Relaxed structures: MgTlF3

In MgTlF3, one Tl atom in 8 was replaced by Zn, Cd or Pb. All runs used one cell of 40 atoms, in which the atoms and the lattice relaxed.

Zn substituting for Tl in MgTlF3 (Pm-3m), 1 in 8, spin-polarized, relaxed in r2SCAN:
{"group": "P4mm", "cell": {"a": 8.15, "c": 8.125}, "sites": [["F", "4d", 0.2486, 0.2486, 0.4974], ["F", "4d", 0.2524, 0.2524, 0.9999], ["F", "4e", 0, 0.235, 0.2381], ["F", "4e", 0, 0.2543, 0.746], ["F", "4f", 0.2471, 0.5, 0.25], ["F", "4f", 0.2499, 0.5, 0.7477], ["Mg", "4d", 0.2473, 0.2473, 0.7525], ["Mg", "4d", 0.2519, 0.2519, 0.2477], ["Tl", "1a", 0, 0, 0.5175], ["Tl", "1b", 0.5, 0.5, 0.5035], ["Tl", "1b", 0.5, 0.5, 0.9957], ["Tl", "2c", 0, 0.5, 0.5026], ["Tl", "2c", 0, 0.5, 0.9953], ["Zn", "1a", 0, 0, 0.0841]]}

Zn substituting for Tl in MgTlF3 (Pm-3m), 1 in 8, spin-polarized, relaxed in PBEsol:
{"group": "P4mm", "cell": {"a": 8.146, "c": 8.121}, "sites": [["F", "4d", 0.2486, 0.2486, 0.4975], ["F", "4d", 0.2524, 0.2524, 0.9997], ["F", "4e", 0, 0.2363, 0.2386], ["F", "4e", 0, 0.254, 0.7461], ["F", "4f", 0.247, 0.5, 0.2501], ["F", "4f", 0.2501, 0.5, 0.7475], ["Mg", "4d", 0.2475, 0.2475, 0.7521], ["Mg", "4d", 0.2519, 0.2519, 0.2477], ["Tl", "1a", 0, 0, 0.517], ["Tl", "1b", 0.5, 0.5, 0.5034], ["Tl", "1b", 0.5, 0.5, 0.9955], ["Tl", "2c", 0, 0.5, 0.503], ["Tl", "2c", 0, 0.5, 0.995], ["Zn", "1a", 0, 0, 0.0847]]}

Cd substituting for Tl in MgTlF3 (Pm-3m), 1 in 8, spin-polarized, relaxed in r2SCAN:
{"group": "Pm-3m", "cell": {"a": 8.141}, "sites": [["Cd", "1a", 0, 0, 0], ["F", "12i", 0, 0.2477, 0.2477], ["F", "12j", 0.2496, 0.2496, 0.5], ["Mg", "8g", 0.2491, 0.2491, 0.2491], ["Tl", "1b", 0.5, 0.5, 0.5], ["Tl", "3c", 0, 0.5, 0.5], ["Tl", "3d", 0, 0, 0.5]]}

Cd substituting for Tl in MgTlF3 (Pm-3m), 1 in 8, spin-polarized, relaxed in PBEsol:
{"group": "Pm-3m", "cell": {"a": 8.136}, "sites": [["Cd", "1a", 0, 0, 0], ["F", "12i", 0, 0.2478, 0.2478], ["F", "12j", 0.2496, 0.2496, 0.5], ["Mg", "8g", 0.2492, 0.2492, 0.2492], ["Tl", "1b", 0.5, 0.5, 0.5], ["Tl", "3c", 0, 0.5, 0.5], ["Tl", "3d", 0, 0, 0.5]]}

Pb substituting for Tl in MgTlF3 (Pm-3m), 1 in 8, relaxed in r2SCAN:
{"group": "Pm-3m", "cell": {"a": 8.165}, "sites": [["F", "12i", 0, 0.2442, 0.2442], ["F", "12j", 0.2498, 0.2498, 0.5], ["Mg", "8g", 0.2508, 0.2508, 0.2508], ["Pb", "1a", 0, 0, 0], ["Tl", "1b", 0.5, 0.5, 0.5], ["Tl", "3c", 0, 0.5, 0.5], ["Tl", "3d", 0, 0, 0.5]]}

Pb substituting for Tl in MgTlF3 (Pm-3m), 1 in 8, relaxed in PBEsol:
{"group": "Pm-3m", "cell": {"a": 8.154}, "sites": [["F", "12i", 0, 0.2423, 0.2423], ["F", "12j", 0.2492, 0.2492, 0.5], ["Mg", "8g", 0.2506, 0.2506, 0.2506], ["Pb", "1a", 0, 0, 0], ["Tl", "1b", 0.5, 0.5, 0.5], ["Tl", "3c", 0, 0.5, 0.5], ["Tl", "3d", 0, 0, 0.5]]}
